Relaxed structures: FeNi

Hydrostatic pressure was applied to FeNi. The atoms and the lattice relaxed at each pressure.

FeNi (P4/mmm), at 2 GPa, spin-polarized, relaxed in PBEsol (VASP):
{"group": "P4/mmm", "cell": {"a": 2.457, "c": 3.526}, "sites": [["Fe", "1a", 0, 0, 0], ["Ni", "1d", 0.5, 0.5, 0.5]]}

FeNi (P4/mmm), at 2 GPa, spin-polarized, relaxed in r2SCAN (VASP):
{"group": "P4/mmm", "cell": {"a": 2.499, "c": 3.531}, "sites": [["Fe", "1a", 0, 0, 0], ["Ni", "1d", 0.5, 0.5, 0.5]]}

FeNi (P4/mmm), at 4 GPa, spin-polarized, relaxed in PBEsol (VASP):
{"group": "P4/mmm", "cell": {"a": 2.449, "c": 3.518}, "sites": [["Fe", "1a", 0, 0, 0], ["Ni", "1d", 0.5, 0.5, 0.5]]}

FeNi (P4/mmm), at 4 GPa, spin-polarized, relaxed in r2SCAN (VASP):
{"group": "P4/mmm", "cell": {"a": 2.49, "c": 3.522}, "sites": [["Fe", "1a", 0, 0, 0], ["Ni", "1d", 0.5, 0.5, 0.5]]}

FeNi (P4/mmm), at 8 GPa, spin-polarized, relaxed in PBEsol (VASP):
{"group": "P4/mmm", "cell": {"a": 2.433, "c": 3.502}, "sites": [["Fe", "1a", 0, 0, 0], ["Ni", "1d", 0.5, 0.5, 0.5]]}

FeNi (P4/mmm), at 8 GPa, spin-polarized, relaxed in r2SCAN (VASP):
{"group": "P4/mmm", "cell": {"a": 2.475, "c": 3.502}, "sites": [["Fe", "1a", 0, 0, 0], ["Ni", "1d", 0.5, 0.5, 0.5]]}
